Monoclinic RuNiSi from first principles

The starting structure is that of Ru2Si (Pnma), with half of the Ru replaced by Ni in one ordered arrangement.

Method
The DFT code relaxed the cell in PBEsol, with the DFT code's soft PAW datasets, plane waves to 420 eV, Gaussian smearing of 0.1 eV. A copy was also relaxed with the machine-learned potential SevenNet-0 and r2SCAN.

Computing times, on virtual CPUs of a shared Intel Xeon (Granite Rapids) server
Method | k-points | One run
PBEsol | 7×8×5 | 3 min on 2 CPUs
r2SCAN | 7×8×5 | 3.7 min on 2 CPUs
SevenNet-0 | n/a | under 1 s on 1 CPU
One run is the wall time to compute the 12-atom cell from scratch, at fixed geometry with those k-points, plus any analysis of its bands, orbitals and charges, which differs between methods.

The density of states is a broadened average over interpolated bands, and can be 20% or more from the value at the Fermi level itself. The properties listed below are for a state with no moment on Ni.

Structure
The crystal is monoclinic (Pm). Its primitive cell in POSCAR format:
RuNiSi
1.0
5.0131 0 -0.0072
0 3.872 0
-0.0112 0 7.307
Si Ni Ru
4 4 4
Direct
0.3022 0 0.8888
0.6974 0.5 0.1015
0.7942 0 0.603
0.1926 0.5 0.4054
0.529 0.5 0.7818
0.4671 0 0.2199
0.9747 0 0.2863
0.3349 0 0.5651
0.0329 0.5 0.7122
0.8172 0 0.939
0.1889 0.5 0.0718
0.669 0.5 0.4252

Stability
At 0 K, SevenNet-0 finds no imaginary vibration in a supercell of 48 atoms.

Properties
Property | Method and value
Formation energy (eV/atom) | PBEsol gives −0.498, SevenNet-0 gives −0.505, r2SCAN gives −0.443
Volume per atom (Å³) | PBEsol gives 11.82, SevenNet-0 gives 12.28, r2SCAN gives 11.91
Bulk modulus (GPa) | SevenNet-0 gives 206
Density of states within 0.4 eV of E_F (states/eV per atom) | PBEsol gives 0.71, r2SCAN gives 0.66

It has no band gap in PBEsol, and the states at the Fermi level are mainly Ru d and Ni d.